Crystal record: In5P2AsSb2 (Cm)

The starting structure is that of InP (F-43m), with 2/5 of the P replaced by Sb and 1/5 of the P replaced by As in one ordered arrangement.

How was it computed?
The geometry is from r2SCAN (our DFT code, 500 eV cutoff) under symmetry constraints. Single-point runs followed with the hybrid HSE03 (our DFT code). Values from PBEsol (our DFT code) and the machine-learned potential PET-OMat-S follow a separate relaxation.

Computing times, on virtual CPUs of a shared Intel Xeon (Granite Rapids) server
Method | k-points | One run
r2SCAN (our DFT code) | 6×5×6 | 83 s on 8 CPUs
r2SCAN (VASP) | 6×5×6 | not given
PBEsol (our DFT code) | 6×5×6 | 1.9 min on 6 CPUs
r2SCAN+D3(BJ)-ATM (our DFT code) | 6×5×6 | 5.2 min on 1 CPU
HSE03 (our DFT code) | 3×3×3 | 6.9 min on 2 CPUs
PET-OMat-S | n/a | under 1 s on 1 CPU
One run is the wall time to compute the 10-atom cell from scratch, at fixed geometry with those k-points, plus any analysis of its bands, orbitals and charges, which differs between methods.

The formation energy's elemental references include orthorhombic P.

Where are the atoms?
data_In5P2AsSb2
_symmetry_space_group_name_H-M 'Cm'
_symmetry_Int_Tables_number 8
_cell_length_a 22.768
_cell_length_b 4.386
_cell_length_c 6.203
_cell_angle_alpha 90
_cell_angle_beta 105.8
_cell_angle_gamma 90
loop_
_atom_site_label
_atom_site_fract_x
_atom_site_fract_y
_atom_site_fract_z
P1 0.0991 0 0.3491
P2 0.9014 0 0.1562
As1 0.6998 0 0.948
In1 0.9996 0 0.026
In2 0.6065 0 0.5837
In3 0.1902 0 0.1803
In4 0.8039 0 0.8288
In5 0.3998 0 0.3809
Sb1 0.5031 0 0.7518
Sb2 0.2966 0 0.545

What is known of its stability?
At 0 K, PET-OMat-S finds no imaginary vibration in a supercell of 80 atoms.

What does the calculation predict?
Property | r2SCAN | HSE03 | PBEsol | PET-OMat-S
Band gap (eV) | 0.12 | 0.28 | 0.00 | n/a
Formation energy (eV/atom) | −0.295 | n/a | −0.124 | −0.158
Volume per atom (Å³) | 29.80 | n/a | 29.36 | 30.86
Bulk modulus (GPa) | n/a | n/a | n/a | 46

The r2SCAN gap is so narrow that the bands may be crossed or inverted.